Triclinic Au2Ag8InSn from first principles

This crystal was derived from AuAg4In (C2/m) by replacing 50% of the In by Sn in an ordered pattern.

The geometry is from PBEsol (VASP, 450 eV cutoff) under symmetry constraints. Values from the machine-learned potential PET-MAD-S 1.6 and r2SCAN (VASP) follow a separate relaxation.

Computing times, on virtual CPUs of a shared Intel Xeon server
Method | k-points | One run
PBEsol (VASP) | 7×6×5 | 3.4 min on 6 CPUs
r2SCAN (VASP) | 7×6×5 | 4.9 min on 16 CPUs
PET-MAD-S 1.6 | n/a | under 1 s on 1 CPU
One run is the wall time to compute the 12-atom cell from scratch, at fixed geometry with those k-points, plus any analysis of its bands, orbitals and charges, which differs between methods.

The density of states is a broadened average over interpolated bands, and can be 20% or more from the value at the Fermi level itself. The k-mesh alone can make changes of about 3% in the density of states, so its trend here is hardly resolved.

The crystal is triclinic (P-1). Its primitive cell in extended XYZ format, in Å:
12
Lattice="-4.6257 -2.0935 0.0224 -2.7362 2.0768 -5.4413 1.8717 -4.1651 -5.4656" pbc="T T T"
Ag -4.597 -0.013 -4.542
Ag 0.015 -2.083 -4.564
Ag -0.889 -4.173 -6.344
Ag -5.51 -2.094 -6.32
Ag -3.672 -4.18 -7.235
Ag -3.674 -0.005 -7.236
Ag -1.807 -0.009 -3.648
Ag -1.827 -4.169 -3.651
Sn -1.805 -2.09 -8.175
In -3.685 -2.092 -2.71
Au -4.614 -2.093 0.004
Au -2.756 -2.092 -5.424

Formation energy (eV/atom): PBEsol gives −0.065, PET-MAD-S 1.6 gives −0.029
Volume per atom (Å³): PBEsol gives 17.51, PET-MAD-S 1.6 gives 18.32, r2SCAN gives 18.18
Bulk modulus (GPa): PET-MAD-S 1.6 gives 83
Density of states within 0.4 eV of E_F (states/eV per atom): PBEsol gives 0.29, r2SCAN gives 0.28

It has no band gap in PBEsol.

At 0 K, PET-MAD-S 1.6 finds no imaginary vibration in a supercell of 48 atoms.